Relaxed structures: Ti3Nb2WN6

In Ti3Nb2WN6, every Ti atom was replaced by Cr or Zr. Each began in the structure of Ti3Nb2WN6, and the atoms and the lattice relaxed within its symmetry.

Zr3Nb2WN6 (Cmmm), held on the lattice of Ti3Nb2WN6, relaxed in PBEsol (VASP):
{"group": "Cmmm", "cell": {"a": 4.282, "b": 12.87, "c": 4.288}, "sites": [["N", "2a", 0, 0, 0], ["N", "2c", 0, 0.5, 0.5], ["N", "4i", 0, 0.3332, 0], ["N", "4j", 0, 0.1654, 0.5], ["Nb", "4j", 0, 0.3334, 0.5], ["W", "2d", 0, 0, 0.5], ["Zr", "2b", 0, 0.5, 0], ["Zr", "4i", 0, 0.1663, 0]]}
